Relaxed structures: Co3Ni

In Co3Ni, a fraction x of the Ni atoms was replaced by Pd. Every composition used one cell of 16 atoms with 4 of these sites, and the atoms and the lattice relaxed.

Co3Ni (P-6m2), spin-polarized, relaxed in PBEsol:
{"group": "P-6m2", "cell": {"a": 2.456, "c": 7.948}, "sites": [["Co", "1a", 0, 0, 0], ["Co", "2h", "1/3", "2/3", 0.2486], ["Ni", "1b", 0, 0, 0.5]]}

Co6NiPd (Pmm2), spin-polarized, relaxed in PBEsol:
{"group": "Pmm2", "cell": {"a": 2.522, "b": 8.082, "c": 4.313}, "sites": [["Co", "1a", 0, 0, 0.9994], ["Co", "1c", 0.5, 0, 0.5044], ["Co", "2g", 0, 0.2435, 0.6597], ["Co", "2h", 0.5, 0.2379, 0.1696], ["Ni", "1d", 0.5, 0.5, 0.5013], ["Pd", "1b", 0, 0.5, 0.003]]}

Co3Pd (P-6m2), spin-polarized, relaxed in PBEsol:
{"group": "P-6m2", "cell": {"a": 2.569, "c": 8.146}, "sites": [["Co", "1a", 0, 0, 0], ["Co", "2h", "1/3", "2/3", 0.2346], ["Pd", "1b", 0, 0, 0.5]]}
